Relaxed structures: Ca2B2SiO7

A uniaxial stress strained Ca2B2SiO7 along [100]. Positive strain is tensile. The atoms and the rest of the lattice relaxed, so that the only stress is the imposed one.

Ca2B2SiO7 (P-421m), relaxed in r2SCAN (VASP):
{"group": "P-42_1m", "cell": {"a": 7.114, "c": 4.818}, "sites": [["B", "4e", 0.1329, 0.3671, 0.038], ["Ca", "4e", 0.1604, 0.6604, 0.5104], ["O", "2c", 0, 0.5, 0.1582], ["O", "4e", 0.1441, 0.3559, 0.7515], ["O", "8f", 0.0786, 0.1763, 0.1865], ["Si", "2a", 0, 0, 0]]}

Ca2B2SiO7 (P-421m), relaxed in PBEsol (Quantum ESPRESSO):
{"group": "P-42_1m", "cell": {"a": 7.1, "c": 4.792}, "sites": [["B", "4e", 0.1334, 0.3666, 0.0389], ["Ca", "4e", 0.16, 0.66, 0.5106], ["O", "2c", 0, 0.5, 0.1603], ["O", "4e", 0.1444, 0.3556, 0.7498], ["O", "8f", 0.0794, 0.1767, 0.1892], ["Si", "2a", 0, 0, 0]]}

Ca2B2SiO7 (P-421m), -2% uniaxial strain along [100], relaxed in r2SCAN (VASP):
{"group": "P2_12_12", "cell": {"a": 6.972, "b": 7.155, "c": 4.84}, "sites": [["B", "4c", 0.1339, 0.3671, 0.0388], ["Ca", "4c", 0.16, 0.6605, 0.51], ["O", "2b", 0, 0.5, 0.1582], ["O", "4c", 0.0787, 0.1764, 0.1861], ["O", "4c", 0.1455, 0.3562, 0.7532], ["O", "4c", 0.1754, 0.9204, 0.8114], ["Si", "2a", 0, 0, 0.0021]]}

Ca2B2SiO7 (P-421m), -2% uniaxial strain along [100], relaxed in PBEsol (Quantum ESPRESSO):
{"group": "P2_12_12", "cell": {"a": 6.958, "b": 7.143, "c": 4.814}, "sites": [["B", "4c", 0.1344, 0.3666, 0.0398], ["Ca", "4c", 0.1595, 0.6603, 0.5102], ["O", "2b", 0, 0.5, 0.1602], ["O", "4c", 0.0794, 0.1769, 0.1889], ["O", "4c", 0.1459, 0.356, 0.7516], ["O", "4c", 0.1756, 0.9198, 0.8087], ["Si", "2a", 0, 0, 0.0024]]}

Ca2B2SiO7 (P-421m), -1% uniaxial strain along [100], relaxed in r2SCAN (VASP):
{"group": "P2_12_12", "cell": {"a": 7.043, "b": 7.134, "c": 4.829}, "sites": [["B", "4c", 0.1334, 0.3672, 0.0384], ["Ca", "4c", 0.1602, 0.6605, 0.5103], ["O", "2b", 0, 0.5, 0.1582], ["O", "4c", 0.0787, 0.1764, 0.1864], ["O", "4c", 0.1448, 0.356, 0.7523], ["O", "4c", 0.1759, 0.9209, 0.8125], ["Si", "2a", 0, 0, 0.0011]]}

Ca2B2SiO7 (P-421m), -1% uniaxial strain along [100], relaxed in PBEsol (Quantum ESPRESSO):
{"group": "P2_12_12", "cell": {"a": 7.029, "b": 7.121, "c": 4.803}, "sites": [["B", "4c", 0.1339, 0.3666, 0.0394], ["Ca", "4c", 0.1598, 0.6602, 0.5104], ["O", "2b", 0, 0.5, 0.1603], ["O", "4c", 0.0794, 0.1768, 0.1891], ["O", "4c", 0.1451, 0.3558, 0.7507], ["O", "4c", 0.1762, 0.9202, 0.8097], ["Si", "2a", 0, 0, 0.0012]]}

Ca2B2SiO7 (P-421m), +1% uniaxial strain along [100], relaxed in r2SCAN (VASP):
{"group": "P2_12_12", "cell": {"a": 7.094, "b": 7.185, "c": 4.808}, "sites": [["B", "4c", 0.133, 0.6322, 0.0375], ["Ca", "4c", 0.1603, 0.3393, 0.5105], ["O", "2b", 0, 0.5, 0.1582], ["O", "4c", 0.0783, 0.8233, 0.1857], ["O", "4c", 0.1442, 0.6434, 0.7506], ["O", "4c", 0.1763, 0.0786, 0.8135], ["Si", "2a", 0, 0, 0.0013]]}

Ca2B2SiO7 (P-421m), +1% uniaxial strain along [100], relaxed in PBEsol (Quantum ESPRESSO):
{"group": "P2_12_12", "cell": {"a": 7.079, "b": 7.171, "c": 4.782}, "sites": [["B", "4c", 0.1335, 0.6328, 0.0385], ["Ca", "4c", 0.1598, 0.3396, 0.5107], ["O", "2b", 0, 0.5, 0.1603], ["O", "4c", 0.0791, 0.8228, 0.1883], ["O", "4c", 0.1445, 0.6436, 0.749], ["O", "4c", 0.1766, 0.0793, 0.8108], ["Si", "2a", 0, 0, 0.0014]]}

Ca2B2SiO7 (P-421m), +2% uniaxial strain along [100], relaxed in r2SCAN (VASP):
{"group": "P2_12_12", "cell": {"a": 7.075, "b": 7.256, "c": 4.797}, "sites": [["B", "4c", 0.1333, 0.6315, 0.0371], ["Ca", "4c", 0.16, 0.3389, 0.5105], ["O", "2b", 0, 0.5, 0.1582], ["O", "4c", 0.0781, 0.8231, 0.1851], ["O", "4c", 0.1442, 0.6427, 0.7498], ["O", "4c", 0.1762, 0.0785, 0.8136], ["Si", "2a", 0, 0, 0.0027]]}

Ca2B2SiO7 (P-421m), +2% uniaxial strain along [100], relaxed in PBEsol (Quantum ESPRESSO):
{"group": "P2_12_12", "cell": {"a": 7.059, "b": 7.242, "c": 4.772}, "sites": [["B", "4c", 0.1337, 0.6321, 0.038], ["Ca", "4c", 0.1596, 0.3392, 0.5107], ["O", "2b", 0, 0.5, 0.1602], ["O", "4c", 0.0789, 0.8225, 0.1875], ["O", "4c", 0.1446, 0.6429, 0.7481], ["O", "4c", 0.1765, 0.0793, 0.8109], ["Si", "2a", 0, 0, 0.0028]]}

Ca2B2SiO7 (P-421m), +2% uniaxial strain along [100], other dimensions held, relaxed in r2SCAN (VASP):
{"group": "P2_12_12", "cell": {"a": 7.114, "b": 7.256, "c": 4.818}, "sites": [["B", "4c", 0.1329, 0.6314, 0.0365], ["Ca", "4c", 0.1603, 0.3387, 0.5105], ["O", "2b", 0, 0.5, 0.158], ["O", "4c", 0.0781, 0.8231, 0.1843], ["O", "4c", 0.1437, 0.6427, 0.7503], ["O", "4c", 0.1764, 0.0784, 0.815], ["Si", "2a", 0, 0, 0.0023]]}

Ca2B2SiO7 (P-421m), +2% uniaxial strain along [100], other dimensions held, relaxed in PBEsol (Quantum ESPRESSO):
{"group": "P2_12_12", "cell": {"a": 7.1, "b": 7.242, "c": 4.792}, "sites": [["B", "4c", 0.1333, 0.632, 0.0375], ["Ca", "4c", 0.1599, 0.339, 0.5107], ["O", "2b", 0, 0.5, 0.1601], ["O", "4c", 0.0789, 0.8225, 0.1867], ["O", "4c", 0.1441, 0.6429, 0.7486], ["O", "4c", 0.1767, 0.0792, 0.8124], ["Si", "2a", 0, 0, 0.0024]]}
